Relaxed structures: CdHg4ZnS6

One point defect at a time was put into CdHg4ZnS6: Hg vacancy (site 1 of 2); Zn interstitial; Cu interstitial. The perfect cell has 36 atoms. Its lattice was held, and the atoms relaxed.

CdHg4ZnS6 (Cm), relaxed in r2SCAN:
{"group": "Cm", "cell": {"a": 7.128, "b": 12.355, "c": 7.136, "beta": 109.41}, "sites": [["Cd", "2a", 0.1651, 0.5, 0.0018], ["Hg", "4b", 0.1673, 0.1608, 0.0023], ["Hg", "4b", 0.1683, 0.3325, 0.4981], ["S", "2a", 0.2879, 0, 0.8481], ["S", "2a", 0.3143, 0.5, 0.3802], ["S", "4b", 0.2844, 0.1548, 0.3822], ["S", "4b", 0.2888, 0.3323, 0.878], ["Zn", "2a", 0.1652, 0, 0.4988]]}

A neutral Hg vacancy (site 1 of 2) in CdHg4ZnS6 (Cm), 36-atom cell, relaxed in PBEsol:
35
Lattice="1.1812 -6.124 6.6739 1.1812 6.124 6.6739 -9.4253 0 6.6697" pbc="T T T"
Zn -2.341 0.006 3.345
S -0.122 0.007 4.13
Hg -3.582 1.98 6.642
Hg 0.036 -4.124 6.673
Hg -3.592 -2.132 6.706
Cd -7.098 -0.069 6.68
Cd 0.086 0.027 6.682
Hg 0.139 4.163 6.735
S -1.169 -2.034 7.483
S -1.178 2.079 7.467
S -4.742 -0.021 7.672
Hg -4.777 -4.087 9.875
Hg -8.23 -2.007 9.87
Hg -1.153 -2.05 10.042
Zn -4.729 0.038 10.027
Hg -1.16 2.065 10.019
Hg -8.095 2.044 10.072
Hg -4.778 3.955 10.058
S -2.326 -4.211 10.771
S -5.815 -1.915 10.817
S 1.27 -1.925 10.814
S -2.483 0.004 10.814
S 1.274 1.923 10.804
S -2.292 4.228 10.812
S -5.777 1.873 10.975
Hg -5.968 -1.831 13.376
Cd -2.406 0.075 13.369
S -3.771 2.047 14.066
S -6.924 3.886 14.077
S -7.008 -4.06 14.179
S -3.532 -2.044 14.174
S -0.038 0.006 14.336
S -7.05 0.165 14.331
Zn -7.06 -0.014 16.63
S -4.845 -0.018 17.48

A neutral Hg vacancy (site 1 of 2) in CdHg4ZnS6 (Cm), 36-atom cell, relaxed in r2SCAN:
35
Lattice="1.1906 -6.1774 6.731 1.1906 6.1774 6.731 -9.5016 0 6.7269" pbc="T T T"
Zn -2.362 0.01 3.373
S -0.133 0.011 4.163
Hg 0.045 -4.156 6.733
Cd -7.147 -0.063 6.733
Cd 0.076 0.039 6.733
Hg -3.623 1.989 6.691
Hg -3.613 -2.16 6.76
Hg 0.137 4.205 6.809
S -1.174 -2.048 7.547
S -1.197 2.102 7.531
S -4.777 -0.028 7.742
Hg -4.832 -4.127 9.957
Hg -8.298 -2.018 9.951
Hg -1.159 -2.073 10.131
Zn -4.76 0.028 10.108
Hg -1.168 2.088 10.107
Hg -4.818 3.973 10.146
Hg -8.159 2.07 10.16
S -2.345 -4.252 10.859
S -5.858 -1.929 10.91
S 1.28 -1.936 10.912
S -2.504 0.002 10.9
S 1.285 1.936 10.9
S -2.307 4.275 10.901
S -5.822 1.873 11.05
Hg -6.015 -1.824 13.488
Cd -2.419 0.061 13.474
S -3.773 2.058 14.189
S -6.988 3.939 14.201
S -7.058 -4.092 14.298
S -3.56 -2.066 14.294
S -0.039 0.015 14.466
S -7.129 0.149 14.475
Zn -7.12 -0.013 16.785
S -4.89 -0.025 17.628

A neutral Zn interstitial in CdHg4ZnS6 (Cm), 36-atom cell, relaxed in PBEsol:
37
Lattice="1.1812 -6.124 6.6739 1.1812 6.124 6.6739 -9.4253 0 6.6697" pbc="T T T"
Zn -2.291 -0.093 3.434
S -0.128 -0.096 4.231
Hg -3.554 -1.864 6.527
Hg 0.231 -4.207 6.555
Cd -7.036 -0.062 6.693
Cd 0.038 -0.071 6.742
Hg 0.114 4.074 6.712
Hg -3.513 1.981 6.808
S -1.119 2.005 7.485
S -1.157 -2.206 7.552
S -4.734 -0.037 7.712
Zn -2.329 -4.07 8.43
Zn -4.684 -0.077 10.036
Hg -1.133 1.987 10.02
Hg -4.724 3.977 10.048
Hg -8.245 -2.103 10.073
Hg -4.886 -4.131 10.221
Hg -1.033 -1.973 10.233
Hg -8.2 1.92 10.154
S -2.265 4.144 10.742
S -2.264 -4.269 10.802
S 1.364 -1.983 10.847
S -2.491 -0.026 10.802
S -5.751 1.812 10.848
S 1.283 1.817 10.766
S -5.82 -1.917 10.856
Cd -2.379 -0.101 13.288
Hg -5.92 -2.051 13.376
Hg -5.877 1.905 13.364
S -3.531 -2.08 14.19
S -6.954 4.006 14.231
S -6.967 -4.152 14.273
S -3.353 2.046 14.259
S -7.085 -0.067 14.395
S -0.041 0.032 14.401
Zn -7.018 -0.079 16.709
S -4.843 -0.117 17.533

A neutral Zn interstitial in CdHg4ZnS6 (Cm), 36-atom cell, relaxed in r2SCAN:
37
Lattice="1.1906 -6.1774 6.731 1.1906 6.1774 6.731 -9.5016 0 6.7269" pbc="T T T"
Zn -2.313 -0.085 3.461
S -0.15 -0.11 4.287
Hg -3.593 -1.872 6.542
Hg 0.252 -4.223 6.592
Cd -7.083 -0.066 6.748
Cd 0.022 -0.098 6.822
Hg 0.129 4.138 6.782
Hg -3.532 2.011 6.901
S -1.115 2.027 7.53
S -1.182 -2.247 7.632
S -4.76 -0.037 7.773
Zn -2.359 -4.093 8.524
Zn -4.71 -0.081 10.109
Hg -1.134 2.009 10.091
Hg -4.768 3.995 10.107
Hg -8.326 -2.117 10.16
Hg -4.984 -4.159 10.331
Hg -8.265 1.908 10.258
Hg -1.019 -1.984 10.378
S 1.3 1.815 10.848
S -2.278 4.186 10.807
S -2.289 -4.308 10.877
S 1.397 -2.007 10.946
S -5.868 -1.91 10.948
S -2.51 -0.022 10.882
S -5.781 1.813 10.935
Cd -2.401 -0.083 13.389
Hg -5.987 -2.079 13.492
Hg -5.939 1.909 13.468
S -3.562 -2.084 14.284
S -7.021 -4.202 14.402
S -3.356 2.076 14.394
S -6.993 4.039 14.357
S -7.152 -0.076 14.528
S -0.054 0.066 14.533
Zn -7.069 -0.093 16.852
S -4.884 -0.134 17.681

A neutral Cu interstitial in CdHg4ZnS6 (Cm), 36-atom cell, relaxed in PBEsol:
37
Lattice="1.1812 -6.124 6.6739 1.1812 6.124 6.6739 -9.4253 0 6.6697" pbc="T T T"
Zn -2.317 0.027 3.358
S -0.12 0.076 4.15
Cd -7.071 0.126 6.465
Hg -0.059 4.168 6.616
Hg -0.021 -4.12 6.727
Hg -3.467 -1.944 6.656
Cd 0.024 0.053 6.667
Hg -3.519 1.998 6.651
S -1.107 -2.002 7.509
S -1.147 2.083 7.516
S -4.787 -0.041 7.721
Cu -6.493 -1.371 8.802
Hg -4.61 -4 9.99
Hg -1.043 -2.072 10.047
Hg -8.109 2.02 9.994
Hg -1.185 2.08 10.045
Hg -4.623 4.101 9.982
Zn -4.538 0.065 10.101
Hg -8.541 -2.121 10.192
S -2.219 -4.202 10.807
S -5.686 -1.852 10.821
S 1.389 -1.921 10.788
S -2.362 -0.014 10.826
S -5.706 1.942 10.785
S -2.227 4.257 10.808
S 1.247 1.804 10.854
Cd -2.301 -0.012 13.341
Hg -5.799 2.049 13.307
Hg -5.937 -1.894 13.443
S -7.032 -4.036 14.134
S -3.516 -2.05 14.125
S -3.426 2.068 14.135
S -6.97 4.149 14.106
S -7.093 0.12 14.331
S -0.006 0.005 14.383
Zn -6.986 -0.004 16.654
S -4.766 0.049 17.348
